Tetragonal SrAu2As2 from first principles

SrAu2As2 was derived from SrPd2As2 (I4/mmm) by replacing Pd by Au.

How was it computed?
Structure relaxed by r2SCAN in the program VASP. Relaxed separately: PBEsol (VASP), the machine-learned potential PET-OMAD-S and OFR2 (VASP).

Computing times, on virtual CPUs of a shared Intel Xeon server
Method | k-points | One run
r2SCAN (VASP) | 9×9×9 | 2.8 min on 1 CPU
PBEsol (VASP) | 9×9×9 | 59 s on 1 CPU
OFR2 (VASP) | 9×9×9 | 87 s on 1 CPU
HSE06 (VASP) | 8×8×8 | 8.7 min on 16 CPUs
HSE12s (VASP) | 8×8×8 | 9.8 min on 16 CPUs
PET-OMAD-S | n/a | under 1 s on 1 CPU
One run is the wall time to compute the 5-atom cell from scratch, at fixed geometry with those k-points, plus any analysis of its bands, orbitals and charges, which differs between methods. HSE06 (VASP) takes its exact exchange from every second k-point along each axis. HSE12s (VASP) takes its exact exchange from every second k-point along each axis.

A machine-learned potential finds that this structure, once disturbed, distorts and gains at least 34 meV per atom. OFR2 is an orbital-free form of r2SCAN, made for metals, which takes the density's Laplacian in place of the kinetic energy density. The density of states is a broadened average over interpolated bands, and can be 20% or more from the value at the Fermi level itself.

Where are the atoms?
data_SrAu2As2
_symmetry_space_group_name_H-M 'I4/mmm'
_symmetry_Int_Tables_number 139
_cell_length_a 4.392
_cell_length_b 4.392
_cell_length_c 11.498
_cell_angle_alpha 90
_cell_angle_beta 90
_cell_angle_gamma 90
loop_
_atom_site_label
_atom_site_fract_x
_atom_site_fract_y
_atom_site_fract_z
As1 0 0 0.3867
Sr1 0 0 0
Au1 0 0.5 0.25

What does the calculation predict?
Property | r2SCAN | PBEsol | PET-OMAD-S | OFR2
Formation energy (eV/atom) | −0.518 | −0.477 | −0.459 | −0.481
Volume per atom (Å³) | 22.17 | 21.54 | 21.64 | 21.69
Bulk modulus (GPa) | n/a | 81 | 76 | n/a
Density of states at E_F (states/eV per atom) | 0.32 | 0.34 | n/a | 0.33
Highest phonon at Γ (cm⁻¹) | n/a | 188 | 192 | n/a

It has no band gap in r2SCAN. It has none in HSE06 or HSE12s either. Local-orbital BLYP in the program SIESTA disagrees on the volume per atom, giving 24.83 Å³.

What is known of its stability?
At 0 K, PET-OMAD-S finds a vibration that is very soft or unstable.